Relaxed structures: Ta3Nb3C2N4

Biaxial strain was applied to Ta3Nb3C2N4 in the (001) plane. Positive strain is tensile. Indices refer to the conventional cell of the ordered crystal (Cm). The atoms and the rest of the lattice relaxed, so that the only stress is the imposed one.

Ta3Nb3C2N4 (Cm), -1% biaxial strain in the (001) plane, relaxed in PBEsol:
{"group": "Cm", "cell": {"a": 11.97, "b": 2.967, "c": 7.562, "beta": 110.88}, "sites": [["C", "2a", 0.1654, 0, 0.8323], ["C", "2a", 0.3327, 0, 0.6642], ["N", "2a", 0.0014, 0.5, 0.4998], ["N", "2a", 0.0022, 0, 0.0053], ["N", "2a", 0.1655, 0.5, 0.3308], ["N", "2a", 0.333, 0.5, 0.1678], ["Nb", "2a", 0.306, 0.5, 0.8607], ["Nb", "2a", 0.3599, 0.5, 0.4744], ["Nb", "2a", 0.4715, 0, 0.1955], ["Ta", "2a", 0.0282, 0.5, 0.8052], ["Ta", "2a", 0.1393, 0, 0.5278], ["Ta", "2a", 0.195, 0, 0.1359]]}

Ta3Nb3C2N4 (Cm), +1% biaxial strain in the (001) plane, relaxed in PBEsol:
{"group": "Cm", "cell": {"a": 12.212, "b": 3.027, "c": 7.472, "beta": 111.31}, "sites": [["C", "2a", 0.165, 0, 0.832], ["C", "2a", 0.3325, 0, 0.6644], ["N", "2a", 0.0017, 0.5, 0.5001], ["N", "2a", 0.0028, 0, 0.0056], ["N", "2a", 0.165, 0.5, 0.3301], ["N", "2a", 0.3331, 0.5, 0.1683], ["Nb", "2a", 0.3053, 0.5, 0.8594], ["Nb", "2a", 0.3603, 0.5, 0.4768], ["Nb", "2a", 0.4708, 0, 0.1942], ["Ta", "2a", 0.0287, 0.5, 0.8053], ["Ta", "2a", 0.1388, 0, 0.5264], ["Ta", "2a", 0.1959, 0, 0.1373]]}

Ta3Nb3C2N4 (Cm), +2% biaxial strain in the (001) plane, relaxed in PBEsol:
{"group": "Cm", "cell": {"a": 12.333, "b": 3.057, "c": 7.429, "beta": 111.49}, "sites": [["C", "2a", 0.1648, 0, 0.8318], ["C", "2a", 0.3326, 0, 0.6645], ["N", "2a", 0.0019, 0.5, 0.5002], ["N", "2a", 0.003, 0, 0.0057], ["N", "2a", 0.1648, 0.5, 0.3298], ["N", "2a", 0.3331, 0.5, 0.1686], ["Nb", "2a", 0.3049, 0.5, 0.859], ["Nb", "2a", 0.3605, 0.5, 0.4778], ["Nb", "2a", 0.4706, 0, 0.1936], ["Ta", "2a", 0.0289, 0.5, 0.8054], ["Ta", "2a", 0.1386, 0, 0.5258], ["Ta", "2a", 0.1962, 0, 0.1379]]}

Ta3Nb3C2N4 (Cm), +2% biaxial strain in the (001) plane, other dimensions held, relaxed in PBEsol:
{"group": "Cm", "cell": {"a": 12.333, "b": 3.057, "c": 7.536, "beta": 111.49}, "sites": [["C", "2a", 0.1648, 0, 0.8319], ["C", "2a", 0.3326, 0, 0.6643], ["N", "2a", 0.0019, 0.5, 0.5003], ["N", "2a", 0.003, 0, 0.0058], ["N", "2a", 0.1649, 0.5, 0.33], ["N", "2a", 0.333, 0.5, 0.1684], ["Nb", "2a", 0.3052, 0.5, 0.8592], ["Nb", "2a", 0.3602, 0.5, 0.4771], ["Nb", "2a", 0.4709, 0, 0.1944], ["Ta", "2a", 0.0288, 0.5, 0.8051], ["Ta", "2a", 0.1389, 0, 0.5267], ["Ta", "2a", 0.1957, 0, 0.1368]]}
